Relaxed structures: WTiO4

Films of WTiO4 were cut with (010) or (100) faces. Each has the bulk's composition, and bare surfaces. Indices refer to the conventional cell of the ordered crystal (P21212). The in-plane lattice was held at the bulk's, and all atoms relaxed.

WTiO4 (P21212), relaxed in PBEsol:
{"group": "P2_12_12", "cell": {"a": 4.642, "b": 4.97, "c": 5.562}, "sites": [["O", "4c", 0.233, 0.1601, 0.8839], ["O", "4c", 0.2332, 0.6684, 0.6049], ["Ti", "2b", 0, 0.5, 0.895], ["W", "2a", 0, 0, 0.6169]]}

The (010) surface of WTiO4 (P21212), 9.9 Å film, relaxed in r2SCAN:
24
Lattice="5.5621 0 0 0 4.6519 0 0 0 22.1292" pbc="T T F"
O 1.713 1.15 6.418
O 4.493 0.978 6.786
W 3.068 1.752 7.496
Ti 0.654 0.069 7.617
O 4.887 3.343 8.131
O 2.177 3.401 8.054
O 0.631 1.246 9.139
O 3.565 1.349 9.297
W 2.174 0.064 9.647
Ti 5.024 2.657 9.812
O 3.482 3.487 10.638
O 0.757 3.762 10.606
O 2.081 1.161 11.492
O 4.805 1.436 11.523
Ti 0.538 0.332 12.317
W 3.388 2.39 12.482
O 1.997 3.675 12.832
O 4.931 3.572 12.99
O 0.675 1.017 13.998
O 3.385 1.075 14.075
Ti 4.908 2.395 14.512
W 2.494 4.078 14.633
O 1.069 3.304 15.343
O 3.849 3.476 15.711

The (010) surface of WTiO4 (P21212), 9.9 Å film, relaxed in PBEsol:
24
Lattice="5.5621 0 0 0 4.6416 0 0 0 22.1292" pbc="T T F"
O 1.73 1.147 6.439
O 4.51 0.968 6.818
W 3.078 1.756 7.526
Ti 0.653 0.073 7.624
O 4.876 3.323 8.111
O 2.168 3.396 8.077
O 0.626 1.24 9.141
O 3.57 1.349 9.324
W 2.172 0.064 9.672
Ti 5.026 2.653 9.802
O 3.465 3.478 10.641
O 0.74 3.76 10.619
O 2.098 1.157 11.488
O 4.822 1.439 11.51
Ti 0.536 0.332 12.327
W 3.39 2.385 12.457
O 1.992 3.67 12.805
O 4.936 3.561 12.989
O 0.686 1.002 14.018
O 3.394 1.076 14.052
Ti 4.909 2.394 14.505
W 2.484 4.077 14.603
O 1.052 3.289 15.311
O 3.832 3.468 15.69

The (100) surface of WTiO4 (P21212), 9.3 Å film, relaxed in r2SCAN:
24
Lattice="5.0011 0 0 0 5.5621 0 0 0 22.1275" pbc="T T F"
O 4.142 3.475 6.345
O 1.628 4.401 6.585
W 2.808 3.463 7.616
Ti 0.029 4.619 7.628
O 0.74 0.625 8.658
O 0.85 3.331 8.739
O 3.3 4.948 8.673
O 3.297 2.013 8.769
Ti 2.251 0.607 9.901
W 0.108 2.011 9.913
O 4.142 0.709 10.941
O 1.711 2.172 11.011
O 4.211 3.39 11.116
O 1.642 4.853 11.186
W 2.608 3.551 12.215
Ti 4.752 4.955 12.226
O 3.35 2.231 13.389
O 0.797 3.549 13.359
O 0.799 0.615 13.455
O 3.241 4.937 13.469
Ti 2.529 0.943 14.499
W 0.308 2.099 14.511
O 4.129 1.161 15.543
O 1.641 2.087 15.782

The (100) surface of WTiO4 (P21212), 9.3 Å film, relaxed in PBEsol:
24
Lattice="4.9698 0 0 0 5.5621 0 0 0 22.1275" pbc="T T F"
O 4.119 3.497 6.395
O 1.614 4.434 6.582
W 2.779 3.487 7.645
Ti 0.08 4.637 7.671
O 0.704 0.619 8.683
O 0.905 3.317 8.719
O 3.291 4.967 8.669
O 3.267 2.023 8.769
Ti 2.241 0.618 9.927
W 0.081 2.023 9.915
O 4.091 0.695 10.956
O 1.677 2.183 11.025
O 4.162 3.379 11.103
O 1.606 4.867 11.172
W 2.566 3.539 12.212
Ti 4.726 4.944 12.201
O 3.39 2.245 13.408
O 0.782 3.539 13.359
O 3.189 4.943 13.445
O 0.806 0.595 13.458
Ti 2.565 0.925 14.456
W 0.294 2.075 14.482
O 4.099 1.128 15.546
O 1.634 2.065 15.732
